BeZn4S2Se3 (R3m)

BeZn4S2Se3 was modelled from HgZn4S2Se3 (R3m; itself made from ZnSe by substitution) by replacing Hg by Be.

Method
The geometry is from HSE06 (420 eV cutoff) under symmetry constraints. Values from r2SCAN and the machine-learned potential MACE-MPA-0 follow a separate relaxation.

Computing times, on virtual CPUs of a shared AMD EPYC server
Method | k-points | One run
HSE06 | 4×4×4 | 85 s on 2 CPUs
r2SCAN | 8×8×8 | 2.4 min on 1 CPU
r2SCAN+rVV10 | 8×8×8 | 1.7 min on 1 CPU
MACE-MPA-0 | n/a | under 1 s on 1 CPU
One run is the wall time to compute the 10-atom cell from scratch, at fixed geometry with those k-points, plus any analysis of its bands, orbitals and charges, which differs between methods. Semilocal runs correct the energies, forces and stresses of HSE06 for a coarse k-mesh, and a single run's time leaves them out.

The formation energy's elemental references include the S8 molecule. The HSE06 k-mesh is coarse, which can put its gap about 0.05 eV off.

Structure
The crystal is trigonal, R3m (No. 160, hexagonal axes), with a = 3.877 Å, c = 47.746 Å. Its sites are S 3a (0, 0, 0.2521), 3a (0, 0, 0.8533); Zn 3a (0, 0, 0.9964), 3a (0, 0, 0.2028), 3a (0, 0, 0.8044), 3a (0, 0, 0.4003); Se 3a (0, 0, 0.6439), 3a (0, 0, 0.4516), 3a (0, 0, 0.0477); Be 3a (0, 0, 0.5975). Be has 3 S at 2.31 and 1 Se at 2.21 Å.

Properties
Property | Method and value
Band gap (eV) | HSE06 gives 2.75, r2SCAN gives 2.26
Formation energy (eV/atom) | HSE06 gives −0.878, r2SCAN gives −0.883, MACE-MPA-0 gives −0.734
Volume per atom (Å³) | HSE06 gives 20.71, r2SCAN gives 20.43, MACE-MPA-0 gives 21.20
Bulk modulus (GPa) | MACE-MPA-0 gives 64
Harmonic-mean electron mass (m_e) | r2SCAN gives 0.175
Harmonic-mean hole mass (m_e) | r2SCAN gives 0.39

In HSE06 the gap is direct.

Stability
At 0 K, HSE06 finds no imaginary vibration at the zone centre.